Relaxed structures: YScO3

The crystal structure of YScO3 was changed from R-3 to P63/mmc or R-3c. The composition was held, and the atoms and the lattice relaxed within each structure's symmetry.

YScO3 (P63/mmc), unstable to distortion according to a learned potential, relaxed in r2SCAN (VASP):
{"group": "P6_3/mmc", "cell": {"a": 3.57, "c": 12.296}, "sites": [["O", "2b", 0, 0, 0.25], ["O", "4f", "1/3", "2/3", 0.0822], ["Sc", "2c", "1/3", "2/3", 0.25], ["Y", "2a", 0, 0, 0]]}

YScO3 (P63/mmc), unstable to distortion according to a learned potential, relaxed in LDA (GPAW):
{"group": "P6_3/mmc", "cell": {"a": 3.512, "c": 12.028}, "sites": [["O", "2b", 0, 0, 0.25], ["O", "4f", "1/3", "2/3", 0.0818], ["Sc", "2c", "1/3", "2/3", 0.25], ["Y", "2a", 0, 0, 0]]}

YScO3 (R-3c), unstable to distortion according to a learned potential, relaxed in r2SCAN (VASP):
{"group": "R-3c", "cell": {"a": 5.647, "c": 13.608}, "sites": [["O", "18e", 0, 0.3867, 0.75], ["Sc", "6b", 0, 0, 0], ["Y", "6a", 0, 0, 0.25]]}

YScO3 (R-3c), unstable to distortion according to a learned potential, relaxed in LDA (GPAW):
{"group": "R-3c", "cell": {"a": 5.556, "c": 13.281}, "sites": [["O", "18e", 0, 0.3874, 0.75], ["Sc", "6b", 0, 0, 0], ["Y", "6a", 0, 0, 0.25]]}
